Relaxed structures: RbNa2P

In RbNa2P, a fraction x of the P atoms was replaced by As. Every composition used one cell of 8 atoms with 2 of these sites, and the atoms and the lattice relaxed.

RbNa2P (Pmmn), relaxed in PBEsol (VASP):
{"group": "Pmmn", "origin": 2, "cell": {"a": 4.938, "b": 6.59, "c": 7.198}, "sites": [["Na", "4e", 0.25, 0.0262, 0.3885], ["P", "2b", 0.25, 0.75, 0.7058], ["Rb", "2a", 0.25, 0.25, 0.9344]]}

RbNa2P (Pmmn), relaxed in r2SCAN (GPAW):
{"group": "Pmmn", "origin": 2, "cell": {"a": 4.959, "b": 6.707, "c": 7.204}, "sites": [["Na", "4e", 0.25, 0.0301, 0.3903], ["P", "2b", 0.25, 0.75, 0.7003], ["Rb", "2a", 0.25, 0.25, 0.9324]]}

RbNa2P (Pmmn), relaxed in HSE12s (VASP):
{"group": "Pmmn", "origin": 2, "cell": {"a": 4.952, "b": 6.684, "c": 7.228}, "sites": [["Na", "4e", 0.25, 0.0302, 0.3909], ["P", "2b", 0.25, 0.75, 0.701], ["Rb", "2a", 0.25, 0.25, 0.9337]]}

Rb2Na4AsP (Pmm2), relaxed in r2SCAN (GPAW):
{"group": "Pmm2", "cell": {"a": 5.018, "b": 6.775, "c": 7.262}, "sites": [["As", "1b", 0, 0.5, 0.2963], ["Na", "2g", 0, 0.217, 0.6125], ["Na", "2h", 0.5, 0.2766, 0.3927], ["P", "1c", 0.5, 0, 0.7003], ["Rb", "1a", 0, 0, 0.0655], ["Rb", "1d", 0.5, 0.5, 0.9277]]}

Rb2Na4AsP (Pmm2), relaxed in HSE06 (VASP):
{"group": "Pmm2", "cell": {"a": 5.015, "b": 6.743, "c": 7.309}, "sites": [["As", "1b", 0, 0.5, 0.2951], ["Na", "2g", 0, 0.2174, 0.6118], ["Na", "2h", 0.5, 0.276, 0.3937], ["P", "1c", 0.5, 0, 0.701], ["Rb", "1a", 0, 0, 0.0637], ["Rb", "1d", 0.5, 0.5, 0.9292]]}

Rb2Na4AsP (Pmm2), relaxed in HSE12s (VASP):
{"group": "Pmm2", "cell": {"a": 5.012, "b": 6.747, "c": 7.296}, "sites": [["As", "1b", 0, 0.5, 0.2954], ["Na", "2g", 0, 0.217, 0.6118], ["Na", "2h", 0.5, 0.2766, 0.3936], ["P", "1c", 0.5, 0, 0.7008], ["Rb", "1a", 0, 0, 0.0637], ["Rb", "1d", 0.5, 0.5, 0.9295]]}

RbNa2As (Pmmn), relaxed in r2SCAN (GPAW):
{"group": "Pmmn", "origin": 2, "cell": {"a": 5.08, "b": 6.837, "c": 7.324}, "sites": [["As", "2b", 0.25, 0.75, 0.7038], ["Na", "4e", 0.25, 0.0296, 0.39], ["Rb", "2a", 0.25, 0.25, 0.9304]]}

RbNa2As (Pmmn), relaxed in HSE06 (VASP):
{"group": "Pmmn", "origin": 2, "cell": {"a": 5.083, "b": 6.811, "c": 7.351}, "sites": [["As", "2b", 0.25, 0.75, 0.705], ["Na", "4e", 0.25, 0.0296, 0.3906], ["Rb", "2a", 0.25, 0.25, 0.9313]]}
